Tetragonal Sn2CuO3 from first principles

Sn2CuO3 was built from Sn2ZnO3 (P4/nmm; itself made from SnO by substitution) by replacing Zn by Cu.

VASP relaxed the cell in rev-vdW-DF2, with PBE PAW potentials (O, Cu, Sn_d), a 520 eV cutoff, Gaussian smearing of 0.1 eV.

Computing times, on virtual CPUs of a shared server
Method | k-points | One run
rev-vdW-DF2 (VASP) | 8×8×2 | 2.2 min on 6 CPUs
r2SCAN+rVV10 (VASP) | 8×8×2 | 9.9 min on 8 CPUs
HSE06 (VASP) | 4×4×1 | 9.5 min on 4 CPUs
One run is the wall time to compute the 12-atom cell from scratch, at fixed geometry with those k-points, plus any analysis of its bands, orbitals and charges, which differs between methods.

The density of states is a broadened average over interpolated bands, and can be 20% or more from the value at the Fermi level itself.

The crystal is tetragonal (P4/nmm). Its primitive cell in extended XYZ format, in Å:
12
Lattice="3.8366 0 0 0 3.8366 0 0 0 13.7142" pbc="T T T"
O 1.918 1.918 0
O 0 0 0
O 1.918 1.918 4.434
O 0 0 4.434
O 1.918 1.918 9.28
O 0 0 9.28
Cu 0 1.918 13.287
Cu 1.918 0 0.427
Sn 1.918 0 3.269
Sn 0 1.918 5.601
Sn 1.918 0 8.113
Sn 0 1.918 10.445

Property | rev-vdW-DF2
Formation energy (eV/atom) | −1.145
Volume per atom (Å³) | 16.82
Density of states within 0.4 eV of E_F (states/eV per atom) | 0.22

It has no band gap in rev-vdW-DF2, and the states at the Fermi level are mainly Cu d and O p.